Relaxed structures: URhGa5

In URhGa5, one U atom in 4 was replaced by Sc, Zr or Ta. All runs used one cell of 28 atoms, in which the atoms and the lattice relaxed.

URhGa5 (P4/mmm), relaxed in PBEsol:
{"group": "P4/mmm", "cell": {"a": 4.26, "c": 6.687}, "sites": [["Ga", "1c", 0.5, 0.5, 0], ["Ga", "4i", 0, 0.5, 0.2977], ["Rh", "1b", 0, 0, 0.5], ["U", "1a", 0, 0, 0]]}

URhGa5 (P4/mmm), relaxed in LDA:
{"group": "P4/mmm", "cell": {"a": 4.223, "c": 6.63}, "sites": [["Ga", "1c", 0.5, 0.5, 0], ["Ga", "4i", 0, 0.5, 0.2976], ["Rh", "1b", 0, 0, 0.5], ["U", "1a", 0, 0, 0]]}

Ta substituting for U in URhGa5 (P4/mmm), 1 in 4, spin-polarized, relaxed in PBEsol (doubtful):
{"group": "I4/mmm", "cell": {"a": 8.47, "c": 13.345}, "sites": [["Ga", "8h", 0.2478, 0.2478, 0], ["Ga", "16n", 0, 0.2456, 0.1465], ["Ga", "16n", 0, 0.251, 0.3502], ["Rh", "4d", 0, 0.5, 0.25], ["Rh", "4e", 0, 0, 0.2496], ["Ta", "2a", 0, 0, 0], ["U", "2b", 0, 0, 0.5], ["U", "4c", 0, 0.5, 0]]}

Ta substituting for U in URhGa5 (P4/mmm), 1 in 4, spin-polarized, relaxed in LDA (doubtful):
{"group": "I4/mmm", "cell": {"a": 8.392, "c": 13.211}, "sites": [["Ga", "8h", 0.2478, 0.2478, 0], ["Ga", "16n", 0, 0.2456, 0.1462], ["Ga", "16n", 0, 0.251, 0.3505], ["Rh", "4d", 0, 0.5, 0.25], ["Rh", "4e", 0, 0, 0.2497], ["Ta", "2a", 0, 0, 0], ["U", "2b", 0, 0, 0.5], ["U", "4c", 0, 0.5, 0]]}
